Relaxed structures: Pt2CuAl

One point defect at a time was put into Pt2CuAl: Cu vacancy; Al-on-Cu antisite; Pt vacancy. The perfect cell has 32 atoms. Its lattice was held, and the atoms relaxed.

A neutral Cu vacancy in Pt2CuAl (P4/mmm), 32-atom cell, relaxed in PBE (VASP):
{"group": "I4/mmm", "cell": {"a": 7.995, "c": 14.131}, "sites": [["Al", "8f", 0.25, 0.25, 0.25], ["Al", "8h", 0.2452, 0.2452, 0.5], ["Cu", "2a", 0, 0, 0], ["Cu", "4c", 0, 0.5, 0], ["Cu", "4d", 0, 0.5, 0.25], ["Cu", "4e", 0, 0, 0.2505], ["Pt", "16n", 0, 0.2479, 0.3761], ["Pt", "16n", 0, 0.2499, 0.1243]]}

A neutral Al-on-Cu antisite in Pt2CuAl (P4/mmm), 32-atom cell, relaxed in PBE (VASP):
{"group": "I4/mmm", "cell": {"a": 7.995, "c": 14.131}, "sites": [["Al", "2b", 0, 0, 0.5], ["Al", "8f", 0.25, 0.25, 0.25], ["Al", "8h", 0.2418, 0.2418, 0], ["Cu", "2a", 0, 0, 0], ["Cu", "4c", 0, 0.5, 0], ["Cu", "4d", 0, 0.5, 0.25], ["Cu", "4e", 0, 0, 0.2514], ["Pt", "16n", 0, 0.2494, 0.3784], ["Pt", "16n", 0, 0.2504, 0.1267]]}

A neutral Pt vacancy in Pt2CuAl (P4/mmm), 32-atom cell, relaxed in PBE (VASP):
{"group": "Immm", "cell": {"a": 7.995, "b": 7.995, "c": 14.131}, "sites": [["Al", "8m", 0.2461, 0.5, 0.3772], ["Al", "8m", 0.2483, 0, 0.3747], ["Cu", "8l", 0, 0.2516, 0.1248], ["Cu", "8l", 0, 0.2559, 0.3782], ["Pt", "2a", 0, 0, 0], ["Pt", "2c", 0, 0, 0.5], ["Pt", "2d", 0, 0.5, 0], ["Pt", "4i", 0, 0, 0.2485], ["Pt", "4j", 0, 0.5, 0.2523], ["Pt", "8k", 0.25, 0.25, 0.25], ["Pt", "8n", 0.2481, 0.2547, 0.5]]}
